Relaxed structures: MnFeSi

The amount of Al in MnFeSi was varied, by putting it in place of one Fe atom in cells of 27 and 18 atoms. In each cell the atoms and the lattice relaxed.

MnFeSi (P-62m), spin-polarized, relaxed in r2SCAN:
{"group": "P-62m", "cell": {"a": 6.389, "c": 3.079}, "sites": [["Fe", "3g", 0, 0.7319, 0.5], ["Mn", "3f", 0, 0.391, 0], ["Si", "1a", 0, 0, 0], ["Si", "2d", "1/3", "2/3", 0.5]]}

Al substituting for Fe in MnFeSi (P-62m), 11.1% Al, spin-polarized, relaxed in r2SCAN:
27
Lattice="6.4116 0 3.103 -3.204 5.5249 3.0996 -3.204 -5.5249 3.0996" pbc="T T T"
Si 0.119 0 0.128
Mn -1.308 -2.138 3.079
Si -0.012 0 3.106
Mn 2.5 0 3.098
Mn -1.308 2.138 3.079
Si 3.21 -1.852 4.622
Fe 0.897 -1.493 4.598
Fe 4.716 0 4.631
Fe 0.897 1.493 4.598
Si 3.21 1.852 4.622
Fe -2.348 -4.021 4.712
Si -0.078 -3.592 4.651
Si -3.228 -1.838 4.664
Fe -1.7 0 4.659
Si -3.228 1.838 4.664
Si -0.078 3.592 4.651
Fe -2.348 4.021 4.712
Si 0.115 0 6.081
Mn 1.965 -3.345 6.198
Mn -1.291 -2.13 6.214
Mn -3.861 0 6.212
Mn 2.568 0 6.198
Mn -1.291 2.13 6.214
Mn 1.965 3.345 6.198
Fe 0.817 -1.429 7.759
Al -1.669 0 7.777
Fe 0.817 1.429 7.759

Al substituting for Fe in MnFeSi (P-62m), 11.1% Al, spin-polarized, relaxed in PBEsol:
27
Lattice="6.3574 0 3.0158 -3.1754 5.4849 3.0092 -3.1754 -5.4849 3.0092" pbc="T T T"
Si 0.163 0 0.109
Mn -1.324 -2.128 2.994
Si -0.022 0 2.994
Mn 2.496 0 2.988
Mn -1.324 2.128 2.994
Si -3.204 -1.802 4.531
Si 3.186 -1.834 4.455
Fe 0.879 -1.461 4.46
Fe -1.672 0 4.531
Fe 4.688 0 4.451
Fe 0.879 1.461 4.46
Si -3.204 1.802 4.531
Si 3.186 1.834 4.455
Fe -2.337 -3.969 4.575
Si -0.082 -3.543 4.551
Si -0.082 3.543 4.551
Fe -2.337 3.969 4.575
Si 0.11 0 5.938
Mn 1.976 -3.3 6.011
Mn 2.557 0 5.993
Mn 1.976 3.3 6.011
Mn -1.303 -2.074 6.055
Mn -3.779 0 6.068
Mn -1.303 2.074 6.055
Fe 0.827 -1.434 7.525
Fe 0.827 1.434 7.525
Al -1.681 0 7.609

Al substituting for Fe in MnFeSi (P-62m), 16.7% Al, spin-polarized, relaxed in r2SCAN:
{"group": "Amm2", "cell": {"a": 6.194, "b": 11.09, "c": 6.42}, "sites": [["Al", "2a", 0, 0, 0.7381], ["Fe", "2b", 0.5, 0, 0.7356], ["Fe", "4d", 0, 0.129, 0.1233], ["Fe", "4e", 0.5, 0.1382, 0.1413], ["Mn", "4c", 0.2497, 0, 0.398], ["Mn", "8f", 0.2514, 0.1938, 0.7994], ["Si", "4c", 0.2694, 0, 0.0169], ["Si", "4d", 0, 0.174, 0.4851], ["Si", "4e", 0.5, 0.1672, 0.4997]]}

Al substituting for Fe in MnFeSi (P-62m), 16.7% Al, spin-polarized, relaxed in PBEsol:
{"group": "Amm2", "cell": {"a": 6.002, "b": 11.029, "c": 6.396}, "sites": [["Al", "2b", 0.5, 0, 0.7322], ["Fe", "2a", 0, 0, 0.7392], ["Fe", "4d", 0, 0.1389, 0.1406], ["Fe", "4e", 0.5, 0.1313, 0.1277], ["Mn", "4c", 0.2515, 0, 0.3999], ["Mn", "8f", 0.2498, 0.1913, 0.7969], ["Si", "4c", 0.2353, 0, 0.0194], ["Si", "4d", 0, 0.1667, 0.4989], ["Si", "4e", 0.5, 0.1751, 0.4842]]}
